Relaxed structures: W5Mo2C7

The amount of Zr in W5Mo2C7 was varied, by putting it in place of one W atom (site 1 of 3) in cells of 42 and 14 atoms. In each cell the atoms and the lattice relaxed.

W5Mo2C7 (P-6m2), relaxed in PBEsol (VASP):
{"group": "P-6m2", "cell": {"a": 2.899, "c": 19.771}, "sites": [["C", "1f", "2/3", "1/3", 0.5], ["C", "2i", "2/3", "1/3", 0.0716], ["C", "2i", "2/3", "1/3", 0.2148], ["C", "2i", "2/3", "1/3", 0.3579], ["Mo", "2g", 0, 0, 0.4291], ["W", "1a", 0, 0, 0], ["W", "2g", 0, 0, 0.1432], ["W", "2g", 0, 0, 0.2865]]}

W5Mo2C7 (P-6m2), relaxed in LDA (GPAW):
{"group": "P-6m2", "cell": {"a": 2.878, "c": 19.608}, "sites": [["C", "1f", "2/3", "1/3", 0.5], ["C", "2i", "2/3", "1/3", 0.0716], ["C", "2i", "2/3", "1/3", 0.2148], ["C", "2i", "2/3", "1/3", 0.3578], ["Mo", "2g", 0, 0, 0.429], ["W", "1a", 0, 0, 0], ["W", "2g", 0, 0, 0.1432], ["W", "2g", 0, 0, 0.2865]]}

Zr substituting for W (site 1 of 3) in W5Mo2C7 (P-6m2), 6.67% Zr, relaxed in r2SCAN (VASP):
{"group": "P31m", "cell": {"a": 5.074, "c": 19.889}, "sites": [["C", "3c", 0, 0.6562, 0.6388], ["C", "3c", 0, 0.6577, 0.7888], ["C", "3c", 0, 0.6657, 0.4984], ["C", "3c", 0, 0.666, 0.93], ["C", "3c", 0, 0.6665, 0.2147], ["C", "3c", 0, 0.6669, 0.0722], ["C", "3c", 0, 0.6671, 0.3569], ["Mo", "1a", 0, 0, 0.4283], ["Mo", "1a", 0, 0, 0.5698], ["Mo", "2b", "1/3", "2/3", 0.4284], ["Mo", "2b", "1/3", "2/3", 0.5701], ["W", "1a", 0, 0, 0.0006], ["W", "1a", 0, 0, 0.1433], ["W", "1a", 0, 0, 0.2862], ["W", "1a", 0, 0, 0.858], ["W", "2b", "1/3", "2/3", 0.0007], ["W", "2b", "1/3", "2/3", 0.1434], ["W", "2b", "1/3", "2/3", 0.2861], ["W", "2b", "1/3", "2/3", 0.7138], ["W", "2b", "1/3", "2/3", 0.8578], ["Zr", "1a", 0, 0, 0.7136]]}

Zr substituting for W (site 1 of 3) in W5Mo2C7 (P-6m2), 6.67% Zr, relaxed in PBEsol (VASP):
{"group": "P31m", "cell": {"a": 5.043, "c": 19.809}, "sites": [["C", "3c", 0, 0.6563, 0.6387], ["C", "3c", 0, 0.6577, 0.7885], ["C", "3c", 0, 0.6657, 0.4985], ["C", "3c", 0, 0.6661, 0.9298], ["C", "3c", 0, 0.6665, 0.2148], ["C", "3c", 0, 0.6669, 0.0722], ["C", "3c", 0, 0.6671, 0.3573], ["Mo", "1a", 0, 0, 0.4285], ["Mo", "1a", 0, 0, 0.5698], ["Mo", "2b", "1/3", "2/3", 0.4284], ["Mo", "2b", "1/3", "2/3", 0.57], ["W", "1a", 0, 0, 0.0006], ["W", "1a", 0, 0, 0.1434], ["W", "1a", 0, 0, 0.2864], ["W", "1a", 0, 0, 0.8578], ["W", "2b", "1/3", "2/3", 0.0007], ["W", "2b", "1/3", "2/3", 0.1435], ["W", "2b", "1/3", "2/3", 0.2863], ["W", "2b", "1/3", "2/3", 0.7136], ["W", "2b", "1/3", "2/3", 0.8578], ["Zr", "1a", 0, 0, 0.7134]]}

Zr substituting for W (site 1 of 3) in W5Mo2C7 (P-6m2), 20% Zr, relaxed in r2SCAN (VASP):
14
Lattice="2.9504 0 0 -1.4752 2.5551 0 0 0 20.0114" pbc="T T T"
W 0 0 0.047
C 1.475 0.852 1.474
W 0 0 2.881
C 1.475 0.852 4.295
W 0 0 5.716
C 1.475 0.852 7.113
Mo 0 0 8.538
C 1.475 0.852 9.911
Mo 0 0 11.355
C 1.475 0.852 12.664
Zr 0 0 14.282
C 1.475 0.852 15.905
W 0 0 17.22
C 1.475 0.852 18.673

Zr substituting for W (site 1 of 3) in W5Mo2C7 (P-6m2), 20% Zr, relaxed in PBEsol (VASP):
14
Lattice="2.9305 0 0 -1.4653 2.5379 0 0 0 19.9426" pbc="T T T"
W 0 0 0.048
C 1.465 0.846 1.469
W 0 0 2.873
C 1.465 0.846 4.283
W 0 0 5.698
C 1.465 0.846 7.095
Mo 0 0 8.509
C 1.465 0.846 9.879
Mo 0 0 11.313
C 1.465 0.846 12.615
Zr 0 0 14.23
C 1.465 0.846 15.848
W 0 0 17.16
C 1.465 0.846 18.606

Zr substituting for W (site 1 of 3) in W5Mo2C7 (P-6m2), 20% Zr, relaxed in LDA (GPAW):
14
Lattice="2.9082 0 0 -1.4541 2.5186 0 0 0 19.7804" pbc="T T T"
W 0 0 0.048
C 1.454 0.84 1.457
W 0 0 2.85
C 1.454 0.84 4.248
W 0 0 5.651
C 1.454 0.84 7.035
Mo 0 0 8.439
C 1.454 0.84 9.8
Mo 0 0 11.22
C 1.454 0.84 12.515
Zr 0 0 14.115
C 1.454 0.84 15.719
W 0 0 17.022
C 1.454 0.84 18.454
